Relaxed structures: Fe2NiB3

Biaxial strain was applied to Fe2NiB3 in the (001) plane. Positive strain is tensile. Indices refer to the conventional cell of the ordered crystal (Cmcm). The atoms and the rest of the lattice relaxed, so that the only stress is the imposed one.

Fe2NiB3 (Cmcm), -1.5% biaxial strain in the (001) plane, spin-polarized, relaxed in PBE:
{"group": "Cmcm", "cell": {"a": 2.823, "b": 7.201, "c": 9.237}, "sites": [["B", "4c", 0, 0.4301, 0.75], ["B", "8f", 0, 0.4265, 0.0796], ["Fe", "8f", 0, 0.139, 0.0877], ["Ni", "4c", 0, 0.1428, 0.75]]}

Fe2NiB3 (Cmcm), -3% biaxial strain in the (001) plane, spin-polarized, relaxed in PBE:
{"group": "Cmcm", "cell": {"a": 2.78, "b": 7.091, "c": 9.385}, "sites": [["B", "4c", 0, 0.4296, 0.75], ["B", "8f", 0, 0.426, 0.0793], ["Fe", "8f", 0, 0.1388, 0.0876], ["Ni", "4c", 0, 0.1428, 0.75]]}

Fe2NiB3 (Cmcm), -4.5% biaxial strain in the (001) plane, spin-polarized, relaxed in PBE:
{"group": "Cmcm", "cell": {"a": 2.737, "b": 6.981, "c": 9.539}, "sites": [["B", "4c", 0, 0.4291, 0.25], ["B", "8f", 0, 0.4254, 0.5789], ["Fe", "8f", 0, 0.1386, 0.5874], ["Ni", "4c", 0, 0.1428, 0.25]]}

Fe2NiB3 (Cmcm), -4.5% biaxial strain in the (001) plane, other dimensions held, spin-polarized, relaxed in PBE:
{"group": "Cmcm", "cell": {"a": 2.737, "b": 6.981, "c": 9.093}, "sites": [["B", "4c", 0, 0.4299, 0.25], ["B", "8f", 0, 0.4253, 0.5798], ["Fe", "8f", 0, 0.1391, 0.5876], ["Ni", "4c", 0, 0.1437, 0.25]]}
